Relaxed structures: Sr2AlBiO6

One point defect at a time was put into Sr2AlBiO6: O vacancy (6-fold site); Sr vacancy. The perfect cell has 30 atoms. Its lattice was held, and the atoms relaxed.

Sr2AlBiO6 (I4/m), relaxed in r2SCAN:
{"group": "I4/m", "cell": {"a": 5.57, "c": 8.068}, "sites": [["Al", "2b", 0, 0, 0.5], ["Bi", "2a", 0, 0, 0], ["O", "4e", 0, 0, 0.2589], ["O", "8h", 0.1962, 0.7181, 0.5], ["Sr", "4d", 0, 0.5, 0.25]]}

Sr2AlBiO6 (I4/m), relaxed in r2SCAN+D4:
{"group": "I4/m", "cell": {"a": 5.557, "c": 8.052}, "sites": [["Al", "2b", 0, 0, 0.5], ["Bi", "2a", 0, 0, 0], ["O", "4e", 0, 0, 0.259], ["O", "8h", 0.1958, 0.7178, 0.5], ["Sr", "4d", 0, 0.5, 0.25]]}

A neutral O vacancy (6-fold site) in Sr2AlBiO6 (I4/m), 30-atom cell, relaxed in r2SCAN:
29
Lattice="0 5.5702 0 5.5702 0 0 2.7851 -2.7851 -12.1021" pbc="T T T"
Bi 2.785 2.785 -11.924
Sr 2.785 0 -10.164
Sr 5.57 2.785 -10.164
O 5.57 0 -10.139
O 4.278 -1.704 -8.215
O 7.274 -1.292 -8.215
O 3.867 1.292 -8.215
O 6.863 1.704 -8.215
Bi 5.57 0 -8.127
Al 2.785 2.785 -7.874
O 5.57 0 -6.091
O 2.785 2.785 -6.085
Sr 2.785 0 -6.002
Sr 5.57 2.785 -6.002
O 1.547 1.096 -4.068
O 4.474 1.547 -4.068
O 1.096 4.023 -4.068
O 4.023 4.474 -4.068
Bi 2.785 2.785 -3.98
Al 5.57 0 -3.861
O 5.57 0 -1.991
O 2.785 2.785 -1.966
Sr 2.785 0 -1.894
Sr 5.57 2.785 -1.894
O 3.816 1.249 -0.004
O 1.249 1.754 -0.004
Al 2.785 2.785 -0.013
O 4.321 3.816 -0.004
O 1.754 4.321 -0.004

A neutral O vacancy (6-fold site) in Sr2AlBiO6 (I4/m), 30-atom cell, relaxed in PBEsol:
29
Lattice="0 5.5538 0 5.5538 0 0 2.7769 -2.7769 -12.1351" pbc="T T T"
Bi 2.777 2.777 -11.962
Sr 2.777 0 -10.193
O 5.554 0 -10.171
Sr 5.554 2.777 -10.193
O 4.297 -1.736 -8.242
O 7.289 -1.256 -8.242
O 3.818 1.256 -8.242
O 6.81 1.736 -8.242
Bi 5.554 0 -8.146
Al 2.777 2.777 -7.9
O 5.554 0 -6.093
O 2.777 2.777 -6.104
Sr 2.777 0 -6.021
Sr 5.554 2.777 -6.021
O 1.576 1.053 -4.079
O 4.501 1.576 -4.079
O 1.053 3.978 -4.079
O 3.978 4.501 -4.079
Bi 2.777 2.777 -3.988
Al 5.554 0 -3.88
O 5.554 0 -1.999
O 2.777 2.777 -1.962
Sr 2.777 0 -1.9
Sr 5.554 2.777 -1.9
O 3.771 1.214 0.001
O 1.214 1.783 0.001
Al 2.777 2.777 -0.007
O 4.34 3.771 0.001
O 1.783 4.34 0.001

A neutral O vacancy (6-fold site) in Sr2AlBiO6 (I4/m), 30-atom cell, relaxed in r2SCAN+D4:
29
Lattice="0 5.5566 0 5.5566 0 0 2.7783 -2.7783 -12.0779" pbc="T T T"
Bi 2.778 2.778 -11.889
Sr 2.778 0 -10.146
O 5.557 0 -10.12
Sr 5.557 2.778 -10.146
O 4.271 -1.702 -8.199
O 7.259 -1.285 -8.199
O 3.854 1.285 -8.199
O 6.842 1.702 -8.199
Bi 5.557 0 -8.111
Al 2.778 2.778 -7.862
O 5.557 0 -6.078
O 2.778 2.778 -6.074
Sr 2.778 0 -5.991
Sr 5.557 2.778 -5.991
O 1.546 1.09 -4.06
O 4.467 1.546 -4.06
O 1.09 4.01 -4.06
O 4.01 4.467 -4.06
Bi 2.778 2.778 -3.972
Al 5.557 0 -3.85
O 5.557 0 -1.983
O 2.778 2.778 -1.961
Sr 2.778 0 -1.889
Sr 5.557 2.778 -1.889
O 3.806 1.244 -0.005
O 1.244 1.75 -0.005
Al 2.778 2.778 -0.014
O 4.312 3.806 -0.005
O 1.75 4.312 -0.005

A neutral Sr vacancy in Sr2AlBiO6 (I4/m), 30-atom cell, spin-polarized, relaxed in r2SCAN:
{"group": "I-4", "cell": {"a": 5.57, "c": 24.204}, "sites": [["Al", "2a", 0, 0, 0], ["Al", "4e", 0, 0, 0.3313], ["Bi", "2b", 0, 0, 0.5], ["Bi", "4e", 0, 0, 0.1698], ["O", "4e", 0, 0, 0.0811], ["O", "4e", 0, 0, 0.2546], ["O", "4e", 0, 0, 0.4141], ["O", "8g", 0.195, 0.282, 0.9995], ["O", "8g", 0.2104, 0.2688, 0.3358], ["O", "8g", 0.225, 0.2507, 0.6617], ["Sr", "2c", 0, 0.5, 0.25], ["Sr", "4f", 0, 0.5, 0.084], ["Sr", "4f", 0, 0.5, 0.5864]]}

A neutral Sr vacancy in Sr2AlBiO6 (I4/m), 30-atom cell, spin-polarized, relaxed in PBEsol:
{"group": "I-4", "cell": {"a": 5.554, "c": 24.27}, "sites": [["Al", "2a", 0, 0, 0], ["Al", "4e", 0, 0, 0.3312], ["Bi", "2b", 0, 0, 0.5], ["Bi", "4e", 0, 0, 0.17], ["O", "4e", 0, 0, 0.0808], ["O", "4e", 0, 0, 0.2548], ["O", "4e", 0, 0, 0.4141], ["O", "8g", 0.1891, 0.2865, 0.9998], ["O", "8g", 0.1997, 0.2786, 0.3353], ["O", "8g", 0.2152, 0.2596, 0.66], ["Sr", "2c", 0, 0.5, 0.25], ["Sr", "4f", 0, 0.5, 0.0849], ["Sr", "4f", 0, 0.5, 0.5857]]}

A neutral Sr vacancy in Sr2AlBiO6 (I4/m), 30-atom cell, spin-polarized, relaxed in r2SCAN+D4:
{"group": "I-4", "cell": {"a": 5.557, "c": 24.156}, "sites": [["Al", "2a", 0, 0, 0], ["Al", "4e", 0, 0, 0.3314], ["Bi", "2b", 0, 0, 0.5], ["Bi", "4e", 0, 0, 0.1698], ["O", "4e", 0, 0, 0.0811], ["O", "4e", 0, 0, 0.2546], ["O", "4e", 0, 0, 0.4141], ["O", "8g", 0.1944, 0.2825, 0.9995], ["O", "8g", 0.2095, 0.2696, 0.3357], ["O", "8g", 0.2239, 0.2518, 0.6618], ["Sr", "2c", 0, 0.5, 0.25], ["Sr", "4f", 0, 0.5, 0.084], ["Sr", "4f", 0, 0.5, 0.5863]]}
